Orthorhombic Ba3O from first principles

The starting structure is a calculated one, made by putting other elements into a structure from the Materials Project or the Crystallography Open Database and relaxing it with the learned potential PET-OMat.

Method
r2SCAN: meta-GGA DFT (our DFT code), gave the structure
HSE06: hybrid DFT (our DFT code), relaxed for itself
PBEsol: plane-wave DFT (our DFT code), relaxed for itself
HSEsol+SOC: hybrid DFT (our DFT code), relaxed for itself

Computing times, on virtual CPUs of a shared AMD EPYC server
Method | k-points | One run
r2SCAN (our DFT code) | 7×7×6 | 2.6 min on 1 CPU
r2SCAN (VASP) | 7×7×6 | not given
PBEsol (our DFT code) | 7×7×6 | 86 s on 1 CPU
SCAN+rVV10 (VASP) | 7×7×6 | not given
r2SCAN+D3(BJ) (our DFT code) | 7×7×6 | 72 s on 1 CPU
HSEsol+SOC (our DFT code) | 6×6×5 | 3 min on 16 CPUs
HSE06 (our DFT code) | 6×6×5 | 52 s on 8 CPUs
One run is the wall time to compute the 8-atom cell from scratch, at fixed geometry with those k-points, plus any analysis of its bands, orbitals and charges, which differs between methods.

HSE06 tends to make a metal's bands too wide and its moments too large, so a GGA is often nearer to measurement. HSEsol+SOC tends to make a metal's bands too wide and its moments too large, so a GGA is often nearer to measurement. HSEsol is HSE06's screened hybrid on PBEsol in place of PBE. The density of states is a broadened average over interpolated bands, and can be 20% or more from the value at the Fermi level itself.

Structure
Orthorhombic, Cmme (No. 67), with a = 6.399 Å, b = 20.873 Å, c = 6.697 Å
O 4a (1/4, 0, 0)
Ba 4g (0, 1/4, 0.746), 8m (0, 0.0657, 0.198)

Stability
At 0 K, PBEsol finds no imaginary vibration at the zone centre.

Properties
Property | r2SCAN | HSE06 | PBEsol | HSEsol+SOC
Formation energy (eV/atom) | −1.343 | −1.279 | −1.254 | n/a
Volume per atom (Å³) | 55.90 | 56.08 | 50.84 | 53.50
Bulk modulus (GPa) | n/a | 9 | 9 | n/a
Density of states at E_F (states/eV per atom) | 1.06 | 0.88 | 1.23 | 0.87
Shear modulus (GPa) | n/a | 5 | 5 | n/a
Debye temperature from elasticity (K) | n/a | 111 | 110 | n/a
Highest phonon at Γ (cm⁻¹) | n/a | 405 | 405 | n/a

It has no band gap in r2SCAN. It has none in HSEsol+SOC or HSE06 either.